Relaxed structures: Fe2PtPdNi2

Films of Fe2PtPdNi2 with (110) faces were cut to different thicknesses. Each has the bulk's composition, and bare surfaces. Indices refer to the conventional cell of the ordered crystal (P4/mmm). The in-plane lattice was held at the bulk's, and all atoms relaxed.

Fe2PtPdNi2 (P4/mmm), spin-polarized, relaxed in r2SCAN+rVV10:
{"group": "P4/mmm", "cell": {"a": 2.651, "c": 10.742}, "sites": [["Fe", "2g", 0, 0, 0.3236], ["Ni", "2h", 0.5, 0.5, 0.1719], ["Pd", "1d", 0.5, 0.5, 0.5], ["Pt", "1a", 0, 0, 0]]}

The (110) surface of Fe2PtPdNi2 (P4/mmm), 3.7 Å film, spin-polarized, relaxed in r2SCAN:
12
Lattice="10.7877 0 0 0 3.7626 0 0 0 14.8574" pbc="T T F"
Pd 5.394 0 6.475
Pt 0 1.881 6.463
Fe 3.453 1.881 6.548
Fe 7.335 1.881 6.548
Ni 1.827 0 6.645
Ni 8.96 0 6.645
Ni 1.827 1.881 8.212
Ni 8.96 1.881 8.212
Fe 3.453 0 8.309
Fe 7.335 0 8.309
Pt 0 0 8.395
Pd 5.394 1.881 8.382

The (110) surface of Fe2PtPdNi2 (P4/mmm), 3.7 Å film, spin-polarized, relaxed in PBEsol:
12
Lattice="10.7458 0 0 0 3.714 0 0 0 14.8574" pbc="T T F"
Pd 5.373 0 6.479
Pt 0 1.857 6.462
Ni 1.814 0 6.638
Ni 8.931 0 6.638
Fe 3.461 1.857 6.592
Fe 7.284 1.857 6.592
Ni 1.814 1.857 8.219
Ni 8.931 1.857 8.219
Fe 3.461 0 8.266
Fe 7.284 0 8.266
Pt 0 0 8.396
Pd 5.373 1.857 8.379

The (110) surface of Fe2PtPdNi2 (P4/mmm), 3.7 Å film, spin-polarized, relaxed in r2SCAN+rVV10:
12
Lattice="10.7434 0 0 0 3.7492 0 0 0 14.8574" pbc="T T F"
Pd 5.372 0 6.477
Pt 0 1.875 6.464
Fe 3.439 1.875 6.54
Fe 7.304 1.875 6.54
Ni 1.825 0 6.643
Ni 8.919 0 6.643
Ni 1.825 1.875 8.214
Ni 8.919 1.875 8.214
Fe 3.439 0 8.318
Fe 7.304 0 8.318
Pt 0 0 8.393
Pd 5.372 1.875 8.381

The (110) surface of Fe2PtPdNi2 (P4/mmm), 5.6 Å film, spin-polarized, relaxed in r2SCAN:
18
Lattice="10.7877 0 0 0 3.7626 0 0 0 16.7149" pbc="T T F"
Pd 5.394 0 6.396
Pt 0 1.881 6.439
Fe 3.397 1.881 6.575
Fe 7.391 1.881 6.575
Ni 1.863 0 6.663
Ni 8.924 0 6.663
Pt 0 0 8.357
Fe 3.576 0 8.357
Fe 7.211 0 8.357
Ni 1.828 1.881 8.357
Pd 5.394 1.881 8.357
Ni 8.96 1.881 8.357
Ni 1.863 0 10.052
Ni 8.924 0 10.052
Fe 3.397 1.881 10.14
Fe 7.391 1.881 10.14
Pd 5.394 0 10.318
Pt 0 1.881 10.276

The (110) surface of Fe2PtPdNi2 (P4/mmm), 5.6 Å film, spin-polarized, relaxed in PBEsol:
18
Lattice="10.7458 0 0 0 3.714 0 0 0 16.7149" pbc="T T F"
Pd 5.373 0 6.415
Pt 0 1.857 6.457
Fe 3.411 1.857 6.61
Fe 7.334 1.857 6.61
Ni 1.879 0 6.662
Ni 8.867 0 6.662
Pt 0 0 8.357
Fe 3.56 0 8.357
Fe 7.186 0 8.357
Ni 1.829 1.857 8.357
Pd 5.373 1.857 8.357
Ni 8.917 1.857 8.357
Ni 1.879 0 10.052
Ni 8.867 0 10.052
Fe 3.411 1.857 10.105
Fe 7.334 1.857 10.105
Pd 5.373 0 10.3
Pt 0 1.857 10.258

The (110) surface of Fe2PtPdNi2 (P4/mmm), 5.6 Å film, spin-polarized, relaxed in r2SCAN+rVV10:
18
Lattice="10.7434 0 0 0 3.7492 0 0 0 16.7149" pbc="T T F"
Pd 5.372 0 6.4
Pt 0 1.875 6.441
Fe 3.384 1.875 6.568
Fe 7.359 1.875 6.568
Ni 1.855 0 6.661
Ni 8.888 0 6.661
Pt 0 0 8.357
Fe 3.56 0 8.357
Fe 7.184 0 8.357
Ni 1.822 1.875 8.357
Pd 5.372 1.875 8.357
Ni 8.921 1.875 8.357
Ni 1.855 0 10.054
Ni 8.888 0 10.054
Fe 3.384 1.875 10.147
Fe 7.359 1.875 10.147
Pd 5.372 0 10.315
Pt 0 1.875 10.274

The (110) surface of Fe2PtPdNi2 (P4/mmm), 7.4 Å film, spin-polarized, relaxed in r2SCAN:
24
Lattice="10.7877 0 0 0 3.7626 0 0 0 18.5723" pbc="T T F"
Pd 5.394 0 6.367
Pt 0 1.881 6.444
Fe 3.383 1.881 6.539
Fe 7.405 1.881 6.539
Ni 1.852 0 6.673
Ni 8.935 0 6.673
Pt 0 0 8.345
Pd 5.394 1.881 8.273
Fe 3.556 0 8.357
Fe 7.232 0 8.357
Ni 1.873 1.881 8.36
Ni 8.914 1.881 8.36
Ni 1.873 0 10.212
Ni 8.914 0 10.212
Pt 0 1.881 10.228
Fe 3.556 1.881 10.216
Fe 7.232 1.881 10.216
Pd 5.394 0 10.299
Ni 1.852 1.881 11.899
Ni 8.935 1.881 11.899
Fe 3.383 0 12.033
Fe 7.405 0 12.033
Pt 0 0 12.129
Pd 5.394 1.881 12.205

The (110) surface of Fe2PtPdNi2 (P4/mmm), 7.4 Å film, spin-polarized, relaxed in PBEsol:
24
Lattice="10.7458 0 0 0 3.714 0 0 0 18.5723" pbc="T T F"
Pd 5.373 0 6.402
Pt 0 1.857 6.47
Fe 3.399 1.857 6.62
Fe 7.347 1.857 6.62
Ni 1.873 0 6.694
Ni 8.873 0 6.694
Pt 0 0 8.349
Pd 5.373 1.857 8.294
Fe 3.546 0 8.377
Fe 7.2 0 8.377
Ni 1.865 1.857 8.39
Ni 8.881 1.857 8.39
Ni 1.865 0 10.183
Ni 8.881 0 10.183
Pt 0 1.857 10.224
Fe 3.546 1.857 10.195
Fe 7.2 1.857 10.195
Pd 5.373 0 10.278
Ni 1.873 1.857 11.879
Ni 8.873 1.857 11.879
Fe 3.399 0 11.952
Fe 7.347 0 11.952
Pt 0 0 12.103
Pd 5.373 1.857 12.171

The (110) surface of Fe2PtPdNi2 (P4/mmm), 7.4 Å film, spin-polarized, relaxed in r2SCAN+rVV10:
24
Lattice="10.7434 0 0 0 3.7492 0 0 0 18.5723" pbc="T T F"
Pd 5.372 0 6.373
Pt 0 1.875 6.448
Fe 3.371 1.875 6.533
Fe 7.373 1.875 6.533
Ni 1.845 0 6.675
Ni 8.898 0 6.675
Pt 0 0 8.347
Pd 5.372 1.875 8.276
Fe 3.54 0 8.361
Fe 7.203 0 8.361
Ni 1.867 1.875 8.361
Ni 8.876 1.875 8.361
Ni 1.867 0 10.211
Ni 8.876 0 10.211
Pt 0 1.875 10.225
Fe 3.54 1.875 10.211
Fe 7.203 1.875 10.211
Pd 5.372 0 10.296
Ni 1.845 1.875 11.898
Ni 8.898 1.875 11.898
Fe 3.371 0 12.04
Fe 7.373 0 12.04
Pt 0 0 12.124
Pd 5.372 1.875 12.2
